Relaxed structures: BaNiPdP4

A uniaxial stress strained BaNiPdP4 along [100]. Positive strain is tensile. The atoms and the rest of the lattice relaxed, so that the only stress is the imposed one.

BaNiPdP4 (I-4m2), relaxed in PBEsol:
{"group": "I-4m2", "cell": {"a": 6.647, "c": 5.783}, "sites": [["Ba", "2a", 0, 0, 0], ["Ni", "2c", 0, 0.5, 0.25], ["P", "8i", 0, 0.235, 0.4859], ["Pd", "2d", 0, 0.5, 0.75]]}

BaNiPdP4 (I-4m2), relaxed in r2SCAN+rVV10:
{"group": "I-4m2", "cell": {"a": 6.654, "c": 5.853}, "sites": [["Ba", "2a", 0, 0, 0], ["Ni", "2c", 0, 0.5, 0.25], ["P", "8i", 0, 0.2351, 0.4865], ["Pd", "2d", 0, 0.5, 0.75]]}

BaNiPdP4 (I-4m2), relaxed in HSE06:
{"group": "I-4m2", "cell": {"a": 6.673, "c": 5.83}, "sites": [["Ba", "2a", 0, 0, 0], ["Ni", "2c", 0, 0.5, 0.25], ["P", "8i", 0, 0.2328, 0.4875], ["Pd", "2d", 0, 0.5, 0.75]]}

BaNiPdP4 (I-4m2), relaxed in HSEsol:
{"group": "I-4m2", "cell": {"a": 6.617, "c": 5.772}, "sites": [["Ba", "2a", 0, 0, 0], ["Ni", "2c", 0, 0.5, 0.25], ["P", "8i", 0, 0.2337, 0.4869], ["Pd", "2d", 0, 0.5, 0.75]]}

BaNiPdP4 (I-4m2), -0.5% uniaxial strain along [100], relaxed in r2SCAN:
{"group": "Imm2", "cell": {"a": 6.644, "b": 6.707, "c": 5.878}, "sites": [["Ba", "2a", 0, 0, 0.9997], ["Ni", "2b", 0, 0.5, 0.2556], ["P", "4c", 0.2363, 0, 0.5132], ["P", "4d", 0, 0.2335, 0.487], ["Pd", "2b", 0, 0.5, 0.7444]]}

BaNiPdP4 (I-4m2), -0.5% uniaxial strain along [100], relaxed in r2SCAN+rVV10:
{"group": "Imm2", "cell": {"a": 6.62, "b": 6.684, "c": 5.859}, "sites": [["Ba", "2a", 0, 0, 0.9997], ["Ni", "2b", 0, 0.5, 0.2556], ["P", "4c", 0.2367, 0, 0.5135], ["P", "4d", 0, 0.2338, 0.4866], ["Pd", "2b", 0, 0.5, 0.7445]]}

BaNiPdP4 (I-4m2), -0.5% uniaxial strain along [100], relaxed in HSE06:
{"group": "Imm2", "cell": {"a": 6.641, "b": 6.698, "c": 5.835}, "sites": [["Ba", "2a", 0, 0, 0.9996], ["Ni", "2b", 0, 0.5, 0.256], ["P", "4c", 0.2339, 0, 0.5124], ["P", "4d", 0, 0.2318, 0.4875], ["Pd", "2b", 0, 0.5, 0.7446]]}

BaNiPdP4 (I-4m2), -1% uniaxial strain along [100], relaxed in r2SCAN:
{"group": "Imm2", "cell": {"a": 6.61, "b": 6.725, "c": 5.893}, "sites": [["Ba", "2a", 0, 0, 0.9994], ["Ni", "2b", 0, 0.5, 0.2597], ["P", "4c", 0.2378, 0, 0.5133], ["P", "4d", 0, 0.2329, 0.487], ["Pd", "2b", 0, 0.5, 0.7403]]}

BaNiPdP4 (I-4m2), -1% uniaxial strain along [100], relaxed in PBEsol:
{"group": "Imm2", "cell": {"a": 6.58, "b": 6.684, "c": 5.804}, "sites": [["Ba", "2a", 0, 0, 0.9996], ["Ni", "2b", 0, 0.5, 0.2564], ["P", "4c", 0.2371, 0, 0.5142], ["P", "4d", 0, 0.2338, 0.486], ["Pd", "2b", 0, 0.5, 0.7435]]}

BaNiPdP4 (I-4m2), -1% uniaxial strain along [100], relaxed in r2SCAN+rVV10:
{"group": "Imm2", "cell": {"a": 6.587, "b": 6.702, "c": 5.873}, "sites": [["Ba", "2a", 0, 0, 0.9994], ["Ni", "2b", 0, 0.5, 0.2596], ["P", "4c", 0.238, 0, 0.5136], ["P", "4d", 0, 0.2332, 0.4866], ["Pd", "2b", 0, 0.5, 0.7406]]}

BaNiPdP4 (I-4m2), -1% uniaxial strain along [100], relaxed in HSE06:
{"group": "Imm2", "cell": {"a": 6.608, "b": 6.712, "c": 5.849}, "sites": [["Ba", "2a", 0, 0, 0.9994], ["Ni", "2b", 0, 0.5, 0.2596], ["P", "4c", 0.235, 0, 0.5124], ["P", "4d", 0, 0.2313, 0.4875], ["Pd", "2b", 0, 0.5, 0.7412]]}

BaNiPdP4 (I-4m2), -1% uniaxial strain along [100], relaxed in HSEsol:
{"group": "Imm2", "cell": {"a": 6.552, "b": 6.654, "c": 5.79}, "sites": [["Ba", "2a", 0, 0, 0.9995], ["Ni", "2b", 0, 0.5, 0.2583], ["P", "4c", 0.2357, 0, 0.5131], ["P", "4d", 0, 0.2323, 0.4868], ["Pd", "2b", 0, 0.5, 0.7424]]}

BaNiPdP4 (I-4m2), -1.5% uniaxial strain along [100], relaxed in r2SCAN:
{"group": "Imm2", "cell": {"a": 6.577, "b": 6.738, "c": 5.911}, "sites": [["Ba", "2a", 0, 0, 0.9993], ["Ni", "2b", 0, 0.5, 0.2628], ["P", "4c", 0.239, 0, 0.5133], ["P", "4d", 0, 0.2326, 0.487], ["Pd", "2b", 0, 0.5, 0.7374]]}

BaNiPdP4 (I-4m2), -1.5% uniaxial strain along [100], relaxed in PBEsol:
{"group": "Imm2", "cell": {"a": 6.547, "b": 6.697, "c": 5.822}, "sites": [["Ba", "2a", 0, 0, 0.9994], ["Ni", "2b", 0, 0.5, 0.2594], ["P", "4c", 0.2383, 0, 0.5143], ["P", "4d", 0, 0.2334, 0.4861], ["Pd", "2b", 0, 0.5, 0.7406]]}

BaNiPdP4 (I-4m2), -1.5% uniaxial strain along [100], relaxed in r2SCAN+rVV10:
{"group": "Imm2", "cell": {"a": 6.554, "b": 6.715, "c": 5.891}, "sites": [["Ba", "2a", 0, 0, 0.9993], ["Ni", "2b", 0, 0.5, 0.2626], ["P", "4c", 0.2393, 0, 0.5136], ["P", "4d", 0, 0.2328, 0.4866], ["Pd", "2b", 0, 0.5, 0.7376]]}

BaNiPdP4 (I-4m2), -1.5% uniaxial strain along [100], relaxed in HSE06:
{"group": "Imm2", "cell": {"a": 6.574, "b": 6.723, "c": 5.864}, "sites": [["Ba", "2a", 0, 0, 0.9993], ["Ni", "2b", 0, 0.5, 0.2622], ["P", "4c", 0.2358, 0, 0.5124], ["P", "4d", 0, 0.2311, 0.4874], ["Pd", "2b", 0, 0.5, 0.7389]]}

BaNiPdP4 (I-4m2), -1.5% uniaxial strain along [100], relaxed in HSEsol:
{"group": "Imm2", "cell": {"a": 6.519, "b": 6.667, "c": 5.804}, "sites": [["Ba", "2a", 0, 0, 0.9994], ["Ni", "2b", 0, 0.5, 0.2612], ["P", "4c", 0.2366, 0, 0.5131], ["P", "4d", 0, 0.232, 0.4868], ["Pd", "2b", 0, 0.5, 0.7396]]}

BaNiPdP4 (I-4m2), -1.5% uniaxial strain along [100], other dimensions held, relaxed in r2SCAN:
{"group": "Imm2", "cell": {"a": 6.577, "b": 6.677, "c": 5.871}, "sites": [["Ba", "2a", 0, 0, 0.9994], ["Ni", "2b", 0, 0.5, 0.259], ["P", "4c", 0.2378, 0, 0.5137], ["P", "4d", 0, 0.2332, 0.4865], ["Pd", "2b", 0, 0.5, 0.7413]]}

BaNiPdP4 (I-4m2), -1.5% uniaxial strain along [100], other dimensions held, relaxed in PBEsol:
{"group": "Imm2", "cell": {"a": 6.547, "b": 6.647, "c": 5.784}, "sites": [["Ba", "2a", 0, 0, 0.9996], ["Ni", "2b", 0, 0.5, 0.2563], ["P", "4c", 0.2372, 0, 0.5145], ["P", "4d", 0, 0.2339, 0.4857], ["Pd", "2b", 0, 0.5, 0.7437]]}

BaNiPdP4 (I-4m2), -1.5% uniaxial strain along [100], other dimensions held, relaxed in r2SCAN+rVV10:
{"group": "Imm2", "cell": {"a": 6.554, "b": 6.654, "c": 5.854}, "sites": [["Ba", "2a", 0, 0, 0.9994], ["Ni", "2b", 0, 0.5, 0.2588], ["P", "4c", 0.2382, 0, 0.514], ["P", "4d", 0, 0.2335, 0.4862], ["Pd", "2b", 0, 0.5, 0.7414]]}

BaNiPdP4 (I-4m2), -1.5% uniaxial strain along [100], other dimensions held, relaxed in HSE06:
{"group": "Imm2", "cell": {"a": 6.574, "b": 6.675, "c": 5.829}, "sites": [["Ba", "2a", 0, 0, 0.9994], ["Ni", "2b", 0, 0.5, 0.2588], ["P", "4c", 0.2352, 0, 0.5128], ["P", "4d", 0, 0.2317, 0.4871], ["Pd", "2b", 0, 0.5, 0.7419]]}

BaNiPdP4 (I-4m2), -1.5% uniaxial strain along [100], other dimensions held, relaxed in HSEsol:
{"group": "Imm2", "cell": {"a": 6.519, "b": 6.618, "c": 5.77}, "sites": [["Ba", "2a", 0, 0, 0.9995], ["Ni", "2b", 0, 0.5, 0.2576], ["P", "4c", 0.2358, 0, 0.5136], ["P", "4d", 0, 0.2327, 0.4864], ["Pd", "2b", 0, 0.5, 0.7429]]}
